Tetragonal WPt8 from first principles

The starting structure is a calculated one, made by putting other elements into a structure from the Materials Project or the Crystallography Open Database and relaxing it with the learned potential PET-OMat.

How was it computed?
VASP relaxed the cell in r2SCAN, with PBE PAW potentials (W_sv, Pt), a 450 eV cutoff, Gaussian smearing of 0.1 eV. A copy was also relaxed with the machine-learned potential PET-OMAD-S.

Computing times, on virtual CPUs of a shared Intel Xeon server
Method | k-points | One run
r2SCAN (VASP) | 9×9×9 | not given
r2SCAN (GPAW) | 9×9×9 | 7 min on 8 CPUs
mBEEF (VASP) | 9×9×9 | not given
rSCAN (VASP) | 9×9×9 | not given
PET-OMAD-S | n/a | under 1 s on 1 CPU
One run is the wall time to compute the 9-atom cell from scratch, at fixed geometry with those k-points, plus any analysis of its bands, orbitals and charges, which differs between methods.

The density of states is a broadened average over interpolated bands, and can be 20% or more from the value at the Fermi level itself.

Where are the atoms?
The crystal is tetragonal (I4/mmm). Its primitive cell in extended XYZ format, in Å:
9
Lattice="-4.1973 4.1973 1.9569 4.1973 -4.1973 1.9569 4.1973 4.1973 -1.9569" pbc="T T T"
W 0 0 0
Pt 2.847 2.847 0
Pt 1.35 1.35 1.957
Pt 1.35 -1.35 1.957
Pt -1.35 1.35 1.957
Pt 2.758 0 0
Pt 5.637 0 0
Pt 0 2.758 0
Pt 0 5.637 0

What is known of its stability?
At 0 K, PET-OMAD-S finds no imaginary vibration in a supercell of 72 atoms.

What does the calculation predict?
Formation energy (eV/atom): r2SCAN gives −0.206, PET-OMAD-S gives −0.227
Volume per atom (Å³): r2SCAN gives 15.32, PET-OMAD-S gives 14.99
Bulk modulus (GPa): PET-OMAD-S gives 271
Density of states within 0.4 eV of E_F (states/eV per atom): r2SCAN gives 0.81

It has no band gap in r2SCAN, and the states at the Fermi level are mainly Pt d.